Magnetic moments of Mg5ZrCr4O15 (Pmm2)

The starting structure is that of Pb5HfTi4O15 (Pmm2), with Ti replaced by Cr, Pb replaced by Mg, and Hf replaced by Zr.

VASP relaxed the atoms and the lattice in PBE+U, with PBE PAW potentials (O, Mg, Cr_pv, Zr_sv), a 520 eV cutoff, Gaussian smearing of 0.05 eV, U = 3.7 eV on Cr d and 6×1×5 k-points along the computed cell's own vectors. r2SCAN was run once at that geometry, with no U, from the same starting spins. Its potential for Cr has the 3p shell in the core. The spins are collinear and spin–orbit coupling is left out, so no moment has an orbital part. An atom's moment is the part within a sphere round it, so the atoms' moments needn't add up to the cell's. In a test, such moments on V to Ni lay typically 0.2 to 0.4 μB from measured ordered moments. In a test, a search of spin orders like the one below ended with antiparallel spins for three in four known antiferromagnets, and with parallel ones for seven in eight ferromagnets.

Computing times, on virtual CPUs of a shared Intel Xeon server
Method | k-points | Work | Runs | Total CPU time
PBE+U (VASP) | 6×1×5 | 1 cell of 25 atoms, relaxed | 11 | 3.6 h
r2SCAN (VASP) | 6×1×5 | 1 cell of 25 atoms, fixed geometry | 1 | 62 min
A total includes any relaxation, mostly from another method's geometry, and further runs for band edges, spin states, other properties or references, whose cells and meshes can differ.

A machine-learned potential finds that the relaxed structure, once disturbed, distorts and gains about 151 meV per atom or more. The PBE+U formation energy is against the pure elements, each relaxed by the same method but with no U on Cr. It includes the fitted corrections of Wang et al. (2021) that the Materials Project uses: −0.687 eV for each O and −1.999 eV for each Cr. In a test on known compounds, such values lay typically 0.05 eV per atom from measured enthalpies, and over 0.18 in one case of ten. It doesn't show whether the crystal is stable against other compounds.

The crystal is orthorhombic (Pmm2). Its 25-atom cell in JSON:
{"lattice_angstrom": [[3.874, 0.0, 0.0], [0.0, 18.2173, 0.0], [0.0, 0.0, 4.5523]], "species": ["O", "O", "O", "O", "O", "O", "O", "O", "O", "O", "O", "O", "O", "O", "O", "Mg", "Mg", "Mg", "Mg", "Mg", "Cr", "Cr", "Cr", "Cr", "Zr"], "fractional": [[0.5, 0.0, 0.1323], [0.5, 0.2004, 0.1608], [0.5, 0.4009, 0.1474], [0.5, 0.5991, 0.1474], [0.5, 0.7996, 0.1608], [0.0, 0.0, 0.6953], [0.0, 0.2058, 0.6363], [0.0, 0.4023, 0.6176], [0.0, 0.5977, 0.6176], [0.0, 0.7942, 0.6363], [0.5, 0.8902, 0.689], [0.5, 0.1098, 0.689], [0.5, 0.3045, 0.6794], [0.5, 0.5, 0.6729], [0.5, 0.6955, 0.6794], [0.0, 0.8899, 0.8662], [0.0, 0.1101, 0.8662], [0.0, 0.3054, 0.8281], [0.0, 0.5, 0.8226], [0.0, 0.6946, 0.8281], [0.5, 0.2051, 0.5342], [0.5, 0.4017, 0.5199], [0.5, 0.5983, 0.5199], [0.5, 0.7949, 0.5342], [0.5, 0.0, 0.5488]]}

Spin moments in μB, in the same order of atoms:
PBE+U: 0.00 −0.09 0.10 −0.10 0.09 0.00 −0.01 0.00 0.00 0.01 0.04 −0.04 0.00 0.00 0.00 0.00 0.00 0.00 0.00 0.00 2.11 −2.12 2.12 −2.11 0.00
r2SCAN: 0.00 −0.07 0.08 −0.08 0.07 0.00 0.02 −0.02 0.02 −0.02 0.03 −0.03 0.00 0.00 0.00 0.00 0.00 0.00 0.00 0.00 2.01 −2.02 2.02 −2.01 0.00

Property | Method and value
Net spin moment of the 25-atom cell | PBE+U gives 0.00 μB, r2SCAN gives 0.03 μB
Formation energy | PBE+U gives −2.402 eV/atom
Volume | PBE+U gives 12.85 Å³ per atom

In PBE+U the state given has antiparallel spins that cancel, and a gap at the computed k-points. Its spins started with sizes of 4 μB on Cr. The crystal was first relaxed from a start with parallel spins, and two other patterns of signs were then tried at that geometry. The lower lay 8 meV per atom of Cr below the first state, so it was relaxed in its turn and is the one given. The first had parallel spins, with a net moment of 8.00 μB for this cell. So small a difference leaves the true order open. The relaxation kept the symmetry of the atoms and their starting spins. Any distortions of under 0.02 Å were then averaged out.